Relaxed structures: CdZn2S2Se

One point defect at a time was put into CdZn2S2Se: Cd vacancy; Cu interstitial. The perfect cell has 30 atoms. Its lattice was held, and the atoms relaxed.

A neutral Cd vacancy in CdZn2S2Se (I-4m2), 30-atom cell, relaxed in r2SCAN (VASP):
{"group": "I-4", "cell": {"a": 8.892, "c": 17.089}, "sites": [["Cd", "8g", 0.1131, 0.6949, 0.4979], ["S", "4f", 0, 0.5, 0.5915], ["S", "8g", 0.0928, 0.186, 0.0906], ["S", "8g", 0.0979, 0.2033, 0.4088], ["Se", "2c", 0, 0.5, 0.25], ["Se", "8g", 0.1009, 0.2015, 0.7486], ["Zn", "4e", 0, 0, 0.3354], ["Zn", "8g", 0.0946, 0.7042, 0.1646], ["Zn", "8g", 0.1002, 0.7059, 0.8369]]}

A neutral Cd vacancy in CdZn2S2Se (I-4m2), 30-atom cell, relaxed in PBEsol (VASP):
{"group": "I-4", "cell": {"a": 8.84, "c": 16.957}, "sites": [["Cd", "8g", 0.113, 0.6948, 0.4976], ["S", "4f", 0, 0.5, 0.5912], ["S", "8g", 0.0917, 0.1834, 0.089], ["S", "8g", 0.0981, 0.2033, 0.4092], ["Se", "2c", 0, 0.5, 0.25], ["Se", "8g", 0.1014, 0.2015, 0.7487], ["Zn", "4e", 0, 0, 0.3356], ["Zn", "8g", 0.0938, 0.7041, 0.1637], ["Zn", "8g", 0.1005, 0.7065, 0.8373]]}

A neutral Cu interstitial in CdZn2S2Se (I-4m2), 30-atom cell, relaxed in r2SCAN (VASP):
31
Lattice="7.9528 -3.9764 0 -3.9764 -7.9528 0 -1.9882 5.9646 -8.5447" pbc="T T T"
Cd -1.988 -1.988 -8.521
Cd 1.995 1.925 -8.498
Cd -1.995 2.051 -8.498
Cd 1.987 -5.963 -8.443
Cd 1.989 -1.99 -8.443
S -1.987 -4.024 -6.867
S 1.988 -3.976 -6.876
S -1.989 0.047 -6.867
S 2.001 -0.01 -6.872
S -2.001 3.986 -6.872
Cu -1.988 -1.988 -5.718
Zn -4.026 -4.014 -5.608
Zn 0.046 -4.012 -5.593
Zn 3.93 -3.94 -5.593
Zn 0.049 0.037 -5.608
Zn 3.976 0 -5.611
Se -0.011 -5.978 -4.174
Se 3.945 -5.966 -4.156
Se 0.031 -1.987 -4.156
Se 3.987 -1.975 -4.174
Se 0 1.988 -4.169
Zn -1.993 -5.948 -2.751
Zn 5.969 -2.005 -2.751
Zn 1.915 -5.982 -2.693
Zn -1.988 -1.988 -2.715
Zn 2.061 -1.971 -2.693
S 2.007 -7.978 -1.486
S -2.007 -7.927 -1.486
S -2.008 -3.972 -1.491
S 1.988 -3.976 -1.497
S 5.984 -3.98 -1.491

A neutral Cu interstitial in CdZn2S2Se (I-4m2), 30-atom cell, relaxed in PBEsol (VASP):
31
Lattice="7.9065 -3.9533 0 -3.9533 -7.9065 0 -1.9766 5.9299 -8.4785" pbc="T T T"
Cd 1.975 -5.931 -8.377
Cd -1.977 -1.977 -8.449
Cd 1.978 -1.975 -8.377
Cd 1.987 1.907 -8.433
Cd -1.987 2.046 -8.433
S -1.973 -3.997 -6.828
S 1.977 -3.953 -6.833
S -1.98 0.044 -6.828
S 1.986 -0.01 -6.822
S -1.986 3.963 -6.822
Cu -1.977 -1.977 -5.65
Zn -3.989 -3.981 -5.569
Zn 0.041 -3.978 -5.56
Zn 3.912 -3.929 -5.56
Zn 0.036 0.028 -5.569
Zn 3.953 0 -5.572
Se -0.014 -5.939 -4.147
Se 3.914 -5.931 -4.117
Se 0.04 -1.976 -4.117
Se 3.967 -1.968 -4.147
Se 0 1.977 -4.141
Zn -1.982 -5.914 -2.726
Zn 1.893 -5.948 -2.663
Zn -1.977 -1.977 -2.697
Zn 2.06 -1.958 -2.663
Zn 5.935 -1.993 -2.726
S -1.994 -7.88 -1.467
S 1.994 -7.933 -1.467
S 1.977 -3.953 -1.477
S 5.951 -3.957 -1.475
S -1.998 -3.949 -1.475
